Crystal record: NbW2Mo (Pmmm)

The starting structure is that of W (Fm-3m), with 1/4 of the W replaced by Mo and 1/4 of the W replaced by Nb in one ordered arrangement.

The geometry is from PBEsol (VASP, 450 eV cutoff) under symmetry constraints. Values from the machine-learned potential PET-OMat-S and RPBE (our DFT code) follow a separate relaxation.

Computing times, on virtual CPUs of a shared Intel Xeon (Granite Rapids) server
Method | k-points | One run
PBEsol (VASP) | 8×11×8 | not given
RPBE (our DFT code) | 8×11×8 | 19 s on 1 CPU
r2SCAN (our DFT code) | 8×11×8 | 1.7 min on 1 CPU
PET-OMat-S | n/a | under 1 s on 1 CPU
One run is the wall time to compute the 4-atom cell from scratch, at fixed geometry with those k-points, plus any analysis of its bands, orbitals and charges, which differs between methods.

The density of states is a broadened average over interpolated bands, and can be 20% or more from the value at the Fermi level itself. The Fermi velocity is from interpolated bands, which at times puts it 10 to 20% too low. The k-mesh alone can make changes of about 3% in the density of states, so its trend here is hardly resolved.

Property | PBEsol | PET-OMat-S | RPBE
Formation energy (eV/atom) | −0.081 | −0.062 | −0.075
Volume per atom (Å³) | 15.99 | 16.52 | 16.67
Bulk modulus (GPa) | n/a | 254 | n/a
Density of states at E_F (states/eV per atom) | 0.42 | n/a | 0.43
Highest phonon at Γ (cm⁻¹) | n/a | 269 | n/a
Mean Fermi velocity (10⁵ m/s) | 7.7 | n/a | 7.4

It has no band gap in PBEsol, and the states at the Fermi level are mainly W d and Mo d.

At 0 K, PBEsol in our DFT code finds no imaginary vibration at the zone centre.

The crystal is orthorhombic (Pmmm). Its primitive cell in POSCAR format:
NbW2Mo
1.0
0 0 4.4744
-3.1727 0 0
0 -4.5042 0
Nb Mo W
1 1 2
Direct
0 0 0
0.5 0.5 0
0 0.5 0.5
0.5 0 0.5